Relaxed structures: SiS2

Shear strain was applied to SiS2 between [100] and [010]. The strain is the decrease of the right angle between them, in hundredths of a radian. Only the atoms relaxed in the strained cells.

SiS2 (Ibam), +1.8% shear strain between [100] and [010], relaxed in r2SCAN+D3(BJ) (VASP):
{"group": "C2/m", "cell": {"a": 10.953, "b": 5.512, "c": 5.485, "beta": 119.02}, "sites": [["S", "4i", 0.1162, 0.5, 0.3278], ["S", "4i", 0.12, 0, 0.9077], ["Si", "4g", 0, 0.2501, 0]]}

SiS2 (Ibam), +1.8% shear strain between [100] and [010], relaxed in rev-vdW-DF2 (Quantum ESPRESSO):
{"group": "C2/m", "cell": {"a": 10.849, "b": 5.575, "c": 5.489, "beta": 119.36}, "sites": [["S", "4i", 0.1182, 0.5, 0.3334], ["S", "4i", 0.1221, 0, 0.9061], ["Si", "4g", 0, 0.2501, 0]]}

SiS2 (Ibam), +3.6% shear strain between [100] and [010], relaxed in r2SCAN+D3(BJ) (VASP):
{"group": "C2/m", "cell": {"a": 10.868, "b": 5.512, "c": 5.486, "beta": 118.23}, "sites": [["S", "4i", 0.1143, 0.5, 0.3255], ["S", "4i", 0.1218, 0, 0.9088], ["Si", "4g", 0, 0.2503, 0]]}

SiS2 (Ibam), +3.6% shear strain between [100] and [010], relaxed in rev-vdW-DF2 (Quantum ESPRESSO):
{"group": "C2/m", "cell": {"a": 10.764, "b": 5.575, "c": 5.49, "beta": 118.58}, "sites": [["S", "4i", 0.1162, 0.5, 0.3311], ["S", "4i", 0.124, 0, 0.9075], ["Si", "4g", 0, 0.2503, 0]]}

SiS2 (Ibam), +5.4% shear strain between [100] and [010], relaxed in r2SCAN+D3(BJ) (VASP):
{"group": "C2/m", "cell": {"a": 10.783, "b": 5.512, "c": 5.487, "beta": 117.45}, "sites": [["S", "4i", 0.1124, 0.5, 0.3233], ["S", "4i", 0.1237, 0, 0.9102], ["Si", "4g", 0, 0.2504, 0]]}

SiS2 (Ibam), +5.4% shear strain between [100] and [010], relaxed in rev-vdW-DF2 (Quantum ESPRESSO):
{"group": "C2/m", "cell": {"a": 10.679, "b": 5.575, "c": 5.491, "beta": 117.8}, "sites": [["S", "4i", 0.1142, 0.5, 0.3289], ["S", "4i", 0.1259, 0, 0.9089], ["Si", "4g", 0, 0.2504, 0]]}
